Relaxed structures: UTi2O6

In UTi2O6, every Ti atom was replaced by V, Zr or Hf. Each began in the structure of UTi2O6, and the atoms and the lattice relaxed within its symmetry.

UTi2O6 (C2/m), spin-polarized, relaxed in PBEsol (VASP):
{"group": "C2/m", "cell": {"a": 9.918, "b": 3.728, "c": 6.82, "beta": 120.12}, "sites": [["O", "4i", 0.0251, 0, 0.6991], ["O", "4i", 0.1461, 0.5, 0.0924], ["O", "4i", 0.2262, 0.5, 0.603], ["Ti", "4i", 0.1767, 0, 0.6097], ["U", "2a", 0, 0, 0]]}

UTi2O6 (C2/m), spin-polarized, relaxed in r2SCAN (VASP):
{"group": "C2/m", "cell": {"a": 9.871, "b": 3.785, "c": 6.901, "beta": 118.97}, "sites": [["O", "4i", 0.0238, 0, 0.6941], ["O", "4i", 0.1509, 0.5, 0.1052], ["O", "4i", 0.2202, 0.5, 0.5952], ["Ti", "4i", 0.1776, 0, 0.61], ["U", "2a", 0, 0, 0]]}

UV2O6 (C2/m), spin-polarized, relaxed in r2SCAN (VASP):
{"group": "C2/m", "cell": {"a": 9.827, "b": 3.64, "c": 6.811, "beta": 117.73}, "sites": [["O", "4i", 0.0229, 0, 0.6997], ["O", "4i", 0.1454, 0.5, 0.1022], ["O", "4i", 0.2074, 0.5, 0.585], ["U", "2a", 0, 0, 0], ["V", "4i", 0.1706, 0, 0.5968]]}

UZr2O6 (C2/m), spin-polarized, relaxed in r2SCAN (VASP):
{"group": "C2/m", "cell": {"a": 10.683, "b": 3.923, "c": 7.073, "beta": 119.74}, "sites": [["O", "4i", 0.02, 0, 0.6989], ["O", "4i", 0.1393, 0.5, 0.0854], ["O", "4i", 0.2344, 0.5, 0.6098], ["U", "2a", 0, 0, 0], ["Zr", "4i", 0.1797, 0, 0.6221]]}

UHf2O6 (C2/m), spin-polarized, relaxed in r2SCAN (VASP):
{"group": "C2/m", "cell": {"a": 10.52, "b": 3.901, "c": 7.063, "beta": 119.51}, "sites": [["Hf", "4i", 0.1785, 0, 0.6168], ["O", "4i", 0.0197, 0, 0.6969], ["O", "4i", 0.1418, 0.5, 0.0911], ["O", "4i", 0.2291, 0.5, 0.6031], ["U", "2a", 0, 0, 0]]}
